Computed properties of Ga5Al3Sb8 (Cm)

The starting structure is that of GaSb (F-43m), with 3/8 of the Ga replaced by Al in one ordered arrangement.

We optimised the atoms and lattice with plane-wave r2SCAN in our DFT code, keeping the symmetry. For comparison we relaxed it with PBEsol (our DFT code) and the machine-learned potential PET-MAD-S 1.6.

Computing times, on virtual CPUs of a shared AMD EPYC server
Method | k-points | One run
r2SCAN (our DFT code) | 3×3×3 | 2 min on 1 CPU
r2SCAN (VASP) | 3×3×3 | not given
PBEsol (our DFT code) | 3×3×3 | 64 s on 1 CPU
MGGAC (VASP) | 3×3×3 | not given
SCAN (VASP) | 3×3×3 | not given
HSE06 (our DFT code) | 2×2×2 | 46 s on 2 CPUs
PET-MAD-S 1.6 | n/a | under 1 s on 1 CPU
One run is the wall time to compute the 16-atom cell from scratch, at fixed geometry with those k-points, plus any analysis of its bands, orbitals and charges, which differs between methods. Semilocal runs correct the energies, forces and stresses of HSE06 (our DFT code) for a coarse k-mesh, and a single run's time leaves them out.

The hardness isn't simulated, but is estimated as 0.151 times the shear modulus, by Teter's empirical rule. In tests on known covalent crystals, that was typically within 20% of the measured hardness, and at times 50% off. It leaves out the hardening of real samples by alloying, dopants and other defects.

Property | Method and value
Formation energy (eV/atom) | r2SCAN gives −0.239, PBEsol gives −0.111, PET-MAD-S 1.6 gives −0.243
Bulk modulus (GPa) | PBEsol gives 53, PET-MAD-S 1.6 gives 50
Vickers hardness estimate (GPa) | PBEsol gives 4.6, PET-MAD-S 1.6 gives 4.1
Shear modulus (GPa) | PBEsol gives 31, PET-MAD-S 1.6 gives 27

At 0 K, PBEsol finds no imaginary vibration at the zone centre.

The crystal is monoclinic (Cm). Its primitive cell in POSCAR format:
Ga5Al3Sb8
1.0
7.5361 -4.3503 0.0001
7.5361 4.3503 0.0001
-2.512 0 7.0948
Al Ga Sb
3 5 8
Direct
0.5002 0.5002 0.9996
0.2498 0.2498 0.5
0.7501 0.7501 0.5007
0.0001 0.0001 0.0002
0.7507 0.2494 0.5
0.2494 0.7507 0.5
0.5001 0.9999 0
0.9999 0.5001 0
0.6881 0.1865 0.125
0.4377 0.4377 0.6235
0.1865 0.6881 0.125
0.938 0.938 0.626
0.1872 0.1872 0.1241
0.9371 0.4371 0.6255
0.6879 0.6879 0.1247
0.4371 0.9371 0.6255